Relaxed structures: SrSiO3

In SrSiO3, one Sr atom in 8 was replaced by Sc, Lu or Bi. All runs used one cell of 40 atoms, in which the atoms and the lattice relaxed.

SrSiO3 (Pm-3m), relaxed in PBEsol (our DFT code):
{"group": "Pm-3m", "cell": {"a": 3.652}, "sites": [["O", "3c", 0, 0.5, 0.5], ["Si", "1b", 0.5, 0.5, 0.5], ["Sr", "1a", 0, 0, 0]]}

Sc substituting for Sr in SrSiO3 (Pm-3m), 1 in 8, spin-polarized, relaxed in PBEsol (our DFT code):
{"group": "P4mm", "cell": {"a": 7.304, "c": 7.32}, "sites": [["O", "4d", 0.2501, 0.2501, 0.5022], ["O", "4d", 0.2579, 0.2579, 0.9991], ["O", "4e", 0, 0.2506, 0.2473], ["O", "4e", 0, 0.2514, 0.7528], ["O", "4f", 0.2511, 0.5, 0.25], ["O", "4f", 0.2576, 0.5, 0.7563], ["Sc", "1b", 0.5, 0.5, 0.9547], ["Si", "4d", 0.2487, 0.2487, 0.7492], ["Si", "4d", 0.2534, 0.2534, 0.247], ["Sr", "1a", 0, 0, 0.0033], ["Sr", "1a", 0, 0, 0.4951], ["Sr", "1b", 0.5, 0.5, 0.4951], ["Sr", "2c", 0, 0.5, 0.0017], ["Sr", "2c", 0, 0.5, 0.4977]]}

Lu substituting for Sr in SrSiO3 (Pm-3m), 1 in 8, spin-polarized, relaxed in PBEsol (our DFT code):
{"group": "Pm-3m", "cell": {"a": 7.339}, "sites": [["Lu", "1a", 0, 0, 0], ["O", "12i", 0, 0.2431, 0.2431], ["O", "12j", 0.2486, 0.2486, 0.5], ["Si", "8g", 0.2498, 0.2498, 0.2498], ["Sr", "1b", 0.5, 0.5, 0.5], ["Sr", "3c", 0, 0.5, 0.5], ["Sr", "3d", 0, 0, 0.5]]}

Lu substituting for Sr in SrSiO3 (Pm-3m), 1 in 8, spin-polarized, relaxed in r2SCAN (VASP):
{"group": "Pm-3m", "cell": {"a": 7.359}, "sites": [["Lu", "1a", 0, 0, 0], ["O", "12i", 0, 0.2432, 0.2432], ["O", "12j", 0.2485, 0.2485, 0.5], ["Si", "8g", 0.2497, 0.2497, 0.2497], ["Sr", "1b", 0.5, 0.5, 0.5], ["Sr", "3c", 0, 0.5, 0.5], ["Sr", "3d", 0, 0, 0.5]]}

Bi substituting for Sr in SrSiO3 (Pm-3m), 1 in 8, spin-polarized, relaxed in PBEsol (our DFT code):
{"group": "Pm-3m", "cell": {"a": 7.366}, "sites": [["Bi", "1a", 0, 0, 0], ["O", "12i", 0, 0.2475, 0.2475], ["O", "12j", 0.2498, 0.2498, 0.5], ["Si", "8g", 0.2516, 0.2516, 0.2516], ["Sr", "1b", 0.5, 0.5, 0.5], ["Sr", "3c", 0, 0.5, 0.5], ["Sr", "3d", 0, 0, 0.5]]}

Bi substituting for Sr in SrSiO3 (Pm-3m), 1 in 8, spin-polarized, relaxed in r2SCAN (VASP):
{"group": "Pm-3m", "cell": {"a": 7.386}, "sites": [["Bi", "1a", 0, 0, 0], ["O", "12i", 0, 0.2474, 0.2474], ["O", "12j", 0.2498, 0.2498, 0.5], ["Si", "8g", 0.2517, 0.2517, 0.2517], ["Sr", "1b", 0.5, 0.5, 0.5], ["Sr", "3c", 0, 0.5, 0.5], ["Sr", "3d", 0, 0, 0.5]]}
